Relaxed structures: Fe6Co

Biaxial strain was applied to Fe6Co in the (001) plane. Positive strain is tensile. Indices refer to the conventional cell of the ordered crystal (C2/m). On the cubic axes of the simpler crystal in which Fe and Co aren't told apart, (001) is of the type {554}. The atoms and the rest of the lattice relaxed, so that the only stress is the imposed one.

Fe6Co (C2/m), -0.8% biaxial strain in the (001) plane, spin-polarized, relaxed in PBE (VASP):
{"group": "C2/m", "cell": {"a": 16.201, "b": 3.987, "c": 2.48, "beta": 95.63}, "sites": [["Co", "2a", 0, 0, 0], ["Fe", "4i", 0.071, 0.5, 0.7165], ["Fe", "4i", 0.1425, 0, 0.4241], ["Fe", "4i", 0.2139, 0.5, 0.1423]]}

Fe6Co (C2/m), +0.8% biaxial strain in the (001) plane, spin-polarized, relaxed in PBE (VASP):
{"group": "C2/m", "cell": {"a": 16.462, "b": 4.052, "c": 2.453, "beta": 95.89}, "sites": [["Co", "2a", 0, 0, 0], ["Fe", "4i", 0.0709, 0.5, 0.7176], ["Fe", "4i", 0.1424, 0, 0.4237], ["Fe", "4i", 0.2137, 0.5, 0.1423]]}

Fe6Co (C2/m), +1.6% biaxial strain in the (001) plane, spin-polarized, relaxed in PBE (VASP):
{"group": "C2/m", "cell": {"a": 16.593, "b": 4.084, "c": 2.442, "beta": 96.09}, "sites": [["Co", "2a", 0, 0, 0], ["Fe", "4i", 0.0709, 0.5, 0.7183], ["Fe", "4i", 0.1424, 0, 0.4237], ["Fe", "4i", 0.2137, 0.5, 0.1423]]}

Fe6Co (C2/m), +1.6% biaxial strain in the (001) plane, other dimensions held, spin-polarized, relaxed in PBE (VASP):
{"group": "C2/m", "cell": {"a": 16.593, "b": 4.084, "c": 2.466, "beta": 95.83}, "sites": [["Co", "2a", 0, 0, 0], ["Fe", "4i", 0.0709, 0.5, 0.7184], ["Fe", "4i", 0.1424, 0, 0.4235], ["Fe", "4i", 0.2137, 0.5, 0.1425]]}
